Relaxed structures: CaBiO2I

In CaBiO2I, a fraction x of the Ca atoms was replaced by Ba. Every composition used one cell of 10 atoms with 2 of these sites, and the atoms and the lattice relaxed.

BaBiO2I (Cmcm), relaxed in HSE06 (doubtful: two programs disagree under PBEsol):
{"group": "Cmcm", "cell": {"a": 6.09, "b": 14.421, "c": 5.832}, "sites": [["Ba", "4c", 0, 0.1, 0.75], ["Bi", "4c", 0, 0.4328, 0.75], ["I", "4c", 0, 0.247, 0.25], ["O", "8e", 0.2206, 0.5, 0]]}

BaBiO2I (Cmcm), relaxed in r2SCAN (doubtful: two programs disagree under PBEsol):
{"group": "Cmcm", "cell": {"a": 6.11, "b": 14.273, "c": 5.864}, "sites": [["Ba", "4c", 0, 0.1009, 0.75], ["Bi", "4c", 0, 0.432, 0.75], ["I", "4c", 0, 0.2472, 0.25], ["O", "8e", 0.2216, 0.5, 0]]}
